Relaxed structures: PdCu3

In PdCu3, one Pd atom in 8 was replaced by Sc or Ir. All runs used one cell of 32 atoms, in which the atoms and the lattice relaxed.

Sc substituting for Pd in PdCu3 (Pm-3m), 1 in 8, relaxed in r2SCAN:
{"group": "Pm-3m", "cell": {"a": 7.379}, "sites": [["Cu", "12i", 0, 0.2535, 0.2535], ["Cu", "12j", 0.2511, 0.2511, 0.5], ["Pd", "1b", 0.5, 0.5, 0.5], ["Pd", "3c", 0, 0.5, 0.5], ["Pd", "3d", 0, 0, 0.5], ["Sc", "1a", 0, 0, 0]]}

Sc substituting for Pd in PdCu3 (Pm-3m), 1 in 8, relaxed in PBEsol:
{"group": "Pm-3m", "cell": {"a": 7.341}, "sites": [["Cu", "12i", 0, 0.2533, 0.2533], ["Cu", "12j", 0.251, 0.251, 0.5], ["Pd", "1b", 0.5, 0.5, 0.5], ["Pd", "3c", 0, 0.5, 0.5], ["Pd", "3d", 0, 0, 0.5], ["Sc", "1a", 0, 0, 0]]}

Sc substituting for Pd in PdCu3 (Pm-3m), 1 in 8, relaxed in r2SCAN+SOC:
{"group": "Pm-3m", "cell": {"a": 7.378}, "sites": [["Cu", "12i", 0, 0.2536, 0.2536], ["Cu", "12j", 0.2511, 0.2511, 0.5], ["Pd", "1b", 0.5, 0.5, 0.5], ["Pd", "3c", 0, 0.5, 0.5], ["Pd", "3d", 0, 0, 0.5], ["Sc", "1a", 0, 0, 0]]}

Sc substituting for Pd in PdCu3 (Pm-3m), 1 in 8, relaxed in HSE06:
{"group": "Pm-3m", "cell": {"a": 7.462}, "sites": [["Cu", "12i", 0, 0.254, 0.254], ["Cu", "12j", 0.2512, 0.2512, 0.5], ["Pd", "1b", 0.5, 0.5, 0.5], ["Pd", "3c", 0, 0.5, 0.5], ["Pd", "3d", 0, 0, 0.5], ["Sc", "1a", 0, 0, 0]]}

Ir substituting for Pd in PdCu3 (Pm-3m), 1 in 8, relaxed in r2SCAN:
{"group": "Pm-3m", "cell": {"a": 7.342}, "sites": [["Cu", "12i", 0, 0.2488, 0.2488], ["Cu", "12j", 0.2502, 0.2502, 0.5], ["Ir", "1a", 0, 0, 0], ["Pd", "1b", 0.5, 0.5, 0.5], ["Pd", "3c", 0, 0.5, 0.5], ["Pd", "3d", 0, 0, 0.5]]}

Ir substituting for Pd in PdCu3 (Pm-3m), 1 in 8, relaxed in PBEsol:
{"group": "Pm-3m", "cell": {"a": 7.306}, "sites": [["Cu", "12i", 0, 0.249, 0.249], ["Cu", "12j", 0.2502, 0.2502, 0.5], ["Ir", "1a", 0, 0, 0], ["Pd", "1b", 0.5, 0.5, 0.5], ["Pd", "3c", 0, 0.5, 0.5], ["Pd", "3d", 0, 0, 0.5]]}

Ir substituting for Pd in PdCu3 (Pm-3m), 1 in 8, relaxed in r2SCAN+SOC:
{"group": "Pm-3m", "cell": {"a": 7.342}, "sites": [["Cu", "12i", 0, 0.2488, 0.2488], ["Cu", "12j", 0.2502, 0.2502, 0.5], ["Ir", "1a", 0, 0, 0], ["Pd", "1b", 0.5, 0.5, 0.5], ["Pd", "3c", 0, 0.5, 0.5], ["Pd", "3d", 0, 0, 0.5]]}

Ir substituting for Pd in PdCu3 (Pm-3m), 1 in 8, relaxed in HSE06:
{"group": "Pm-3m", "cell": {"a": 7.418}, "sites": [["Cu", "12i", 0, 0.2482, 0.2482], ["Cu", "12j", 0.2502, 0.2502, 0.5], ["Ir", "1a", 0, 0, 0], ["Pd", "1b", 0.5, 0.5, 0.5], ["Pd", "3c", 0, 0.5, 0.5], ["Pd", "3d", 0, 0, 0.5]]}
